Relaxed structures: VSn3Se8

In VSn3Se8, every V atom was replaced by Ti, Zr, Nb or Ta. Each began in the structure of VSn3Se8, and the atoms and the lattice relaxed within its symmetry.

VSn3Se8 (P2/m), spin-polarized, relaxed in r2SCAN+D3(BJ):
{"group": "P2/m", "cell": {"a": 6.588, "b": 3.746, "c": 12.06, "beta": 90.25}, "sites": [["Se", "2m", 0.3318, 0, 0.8682], ["Se", "2m", 0.3477, 0, 0.3796], ["Se", "2n", 0.1686, 0.5, 0.132], ["Se", "2n", 0.1876, 0.5, 0.6232], ["Sn", "1a", 0, 0, 0], ["Sn", "1c", 0, 0, 0.5], ["Sn", "1e", 0.5, 0.5, 0], ["V", "1h", 0.5, 0.5, 0.5]]}

VSn3Se8 (P2/m), spin-polarized, relaxed in rVV10:
{"group": "P2/m", "cell": {"a": 6.799, "b": 3.853, "c": 11.667, "beta": 90.31}, "sites": [["Se", "2m", 0.3337, 0, 0.1393], ["Se", "2m", 0.3549, 0, 0.6233], ["Se", "2n", 0.1661, 0.5, 0.8602], ["Se", "2n", 0.2003, 0.5, 0.3714], ["Sn", "1a", 0, 0, 0], ["Sn", "1c", 0, 0, 0.5], ["Sn", "1e", 0.5, 0.5, 0], ["V", "1h", 0.5, 0.5, 0.5]]}

VSn3Se8 (P2/m), spin-polarized, relaxed in HSE06+D3(BJ) (doubtful: it relaxed to a cell whose proportions differ from the given one's by over 8%):
{"group": "P2/m", "cell": {"a": 6.6, "b": 3.738, "c": 11.148, "beta": 90.27}, "sites": [["Se", "2m", 0.3339, 0, 0.1412], ["Se", "2m", 0.3457, 0, 0.6246], ["Se", "2n", 0.167, 0.5, 0.8593], ["Se", "2n", 0.1826, 0.5, 0.3682], ["Sn", "1a", 0, 0, 0], ["Sn", "1c", 0, 0, 0.5], ["Sn", "1e", 0.5, 0.5, 0], ["V", "1h", 0.5, 0.5, 0.5]]}

TiSn3Se8 (P2/m), relaxed in r2SCAN+D3(BJ):
{"group": "P2/m", "cell": {"a": 6.586, "b": 3.762, "c": 12.243, "beta": 90.57}, "sites": [["Se", "2m", 0.3308, 0, 0.8703], ["Se", "2m", 0.3477, 0, 0.3789], ["Se", "2n", 0.1697, 0.5, 0.1297], ["Se", "2n", 0.181, 0.5, 0.6242], ["Sn", "1a", 0, 0, 0], ["Sn", "1c", 0, 0, 0.5], ["Sn", "1e", 0.5, 0.5, 0], ["Ti", "1h", 0.5, 0.5, 0.5]]}

TiSn3Se8 (P2/m), relaxed in rVV10:
{"group": "P2/m", "cell": {"a": 6.788, "b": 3.859, "c": 11.887, "beta": 90.17}, "sites": [["Se", "2m", 0.332, 0, 0.8633], ["Se", "2m", 0.3514, 0, 0.3748], ["Se", "2n", 0.168, 0.5, 0.1369], ["Se", "2n", 0.1907, 0.5, 0.6295], ["Sn", "1a", 0, 0, 0], ["Sn", "1c", 0, 0, 0.5], ["Sn", "1e", 0.5, 0.5, 0], ["Ti", "1h", 0.5, 0.5, 0.5]]}

TiSn3Se8 (P2/m), relaxed in HSE06+D3(BJ):
{"group": "P2/m", "cell": {"a": 6.489, "b": 3.713, "c": 11.813, "beta": 90.67}, "sites": [["Se", "2m", 0.3303, 0, 0.8661], ["Se", "2m", 0.3485, 0, 0.3742], ["Se", "2n", 0.17, 0.5, 0.1339], ["Se", "2n", 0.1796, 0.5, 0.6286], ["Sn", "1a", 0, 0, 0], ["Sn", "1c", 0, 0, 0.5], ["Sn", "1e", 0.5, 0.5, 0], ["Ti", "1h", 0.5, 0.5, 0.5]]}

ZrSn3Se8 (P2/m), relaxed in HSE06+D3(BJ):
{"group": "P2/m", "cell": {"a": 6.552, "b": 3.762, "c": 11.938, "beta": 90.97}, "sites": [["Se", "2m", 0.3297, 0, 0.8681], ["Se", "2m", 0.3378, 0, 0.3676], ["Se", "2n", 0.1654, 0.5, 0.6313], ["Se", "2n", 0.1712, 0.5, 0.1305], ["Sn", "1a", 0, 0, 0], ["Sn", "1c", 0, 0, 0.5], ["Sn", "1e", 0.5, 0.5, 0], ["Zr", "1h", 0.5, 0.5, 0.5]]}

NbSn3Se8 (P2/m), relaxed in rVV10:
{"group": "P2/m", "cell": {"a": 6.871, "b": 3.855, "c": 11.928, "beta": 90.04}, "sites": [["Nb", "1h", 0.5, 0.5, 0.5], ["Se", "2m", 0.3328, 0, 0.1358], ["Se", "2m", 0.349, 0, 0.6286], ["Se", "2n", 0.1673, 0.5, 0.8644], ["Se", "2n", 0.1957, 0.5, 0.3688], ["Sn", "1a", 0, 0, 0], ["Sn", "1c", 0, 0, 0.5], ["Sn", "1e", 0.5, 0.5, 0]]}

NbSn3Se8 (P2/m), relaxed in HSE06+D3(BJ):
{"group": "P2/m", "cell": {"a": 6.596, "b": 3.691, "c": 11.747, "beta": 90.34}, "sites": [["Nb", "1h", 0.5, 0.5, 0.5], ["Se", "2m", 0.3335, 0, 0.1342], ["Se", "2m", 0.3448, 0, 0.63], ["Se", "2n", 0.1669, 0.5, 0.8661], ["Se", "2n", 0.1866, 0.5, 0.3696], ["Sn", "1a", 0, 0, 0], ["Sn", "1c", 0, 0, 0.5], ["Sn", "1e", 0.5, 0.5, 0]]}

TaSn3Se8 (P2/m), relaxed in r2SCAN+D3(BJ):
{"group": "P2/m", "cell": {"a": 6.684, "b": 3.756, "c": 12.292, "beta": 90.28}, "sites": [["Se", "2m", 0.3337, 0, 0.1285], ["Se", "2m", 0.347, 0, 0.6231], ["Se", "2n", 0.1663, 0.5, 0.8714], ["Se", "2n", 0.1906, 0.5, 0.3755], ["Sn", "1a", 0, 0, 0], ["Sn", "1c", 0, 0, 0.5], ["Sn", "1e", 0.5, 0.5, 0], ["Ta", "1h", 0.5, 0.5, 0.5]]}

TaSn3Se8 (P2/m), relaxed in rVV10:
{"group": "P2/m", "cell": {"a": 6.873, "b": 3.844, "c": 12.044, "beta": 90.15}, "sites": [["Se", "2m", 0.3328, 0, 0.1344], ["Se", "2m", 0.3511, 0, 0.6272], ["Se", "2n", 0.1667, 0.5, 0.8655], ["Se", "2n", 0.1973, 0.5, 0.37], ["Sn", "1a", 0, 0, 0], ["Sn", "1c", 0, 0, 0.5], ["Sn", "1e", 0.5, 0.5, 0], ["Ta", "1h", 0.5, 0.5, 0.5]]}

TaSn3Se8 (P2/m), relaxed in HSE06+D3(BJ):
{"group": "P2/m", "cell": {"a": 6.614, "b": 3.694, "c": 11.781, "beta": 90.44}, "sites": [["Se", "2m", 0.3337, 0, 0.1334], ["Se", "2m", 0.3467, 0, 0.6289], ["Se", "2n", 0.1663, 0.5, 0.8665], ["Se", "2n", 0.1884, 0.5, 0.3702], ["Sn", "1a", 0, 0, 0], ["Sn", "1c", 0, 0, 0.5], ["Sn", "1e", 0.5, 0.5, 0], ["Ta", "1h", 0.5, 0.5, 0.5]]}

ZrSn3Se8 (P2/m), held on the lattice of VSn3Se8, relaxed in r2SCAN+D3(BJ):
{"group": "P2/m", "cell": {"a": 6.588, "b": 3.746, "c": 12.057, "beta": 90.26}, "sites": [["Se", "2m", 0.3317, 0, 0.8683], ["Se", "2m", 0.339, 0, 0.3683], ["Se", "2n", 0.1649, 0.5, 0.631], ["Se", "2n", 0.1693, 0.5, 0.1306], ["Sn", "1a", 0, 0, 0], ["Sn", "1c", 0, 0, 0.5], ["Sn", "1e", 0.5, 0.5, 0], ["Zr", "1h", 0.5, 0.5, 0.5]]}

ZrSn3Se8 (P2/m), held on the lattice of VSn3Se8, relaxed in rVV10:
{"group": "P2/m", "cell": {"a": 6.799, "b": 3.853, "c": 11.667, "beta": 90.3}, "sites": [["Se", "2m", 0.3325, 0, 0.1386], ["Se", "2m", 0.3441, 0, 0.6358], ["Se", "2n", 0.1676, 0.5, 0.8626], ["Se", "2n", 0.1723, 0.5, 0.3629], ["Sn", "1a", 0, 0, 0], ["Sn", "1c", 0, 0, 0.5], ["Sn", "1e", 0.5, 0.5, 0], ["Zr", "1h", 0.5, 0.5, 0.5]]}

ZrSn3Se8 (P2/m), held on the lattice of VSn3Se8, relaxed in HSE06+D3(BJ) (doubtful: it relaxed to a cell whose proportions differ from the given one's by over 8%):
{"group": "P2/m", "cell": {"a": 6.601, "b": 3.738, "c": 11.147, "beta": 90.32}, "sites": [["Se", "2m", 0.3322, 0, 0.1392], ["Se", "2m", 0.3403, 0, 0.639], ["Se", "2n", 0.1643, 0.5, 0.3616], ["Se", "2n", 0.1684, 0.5, 0.8626], ["Sn", "1a", 0, 0, 0], ["Sn", "1c", 0, 0, 0.5], ["Sn", "1e", 0.5, 0.5, 0], ["Zr", "1h", 0.5, 0.5, 0.5]]}
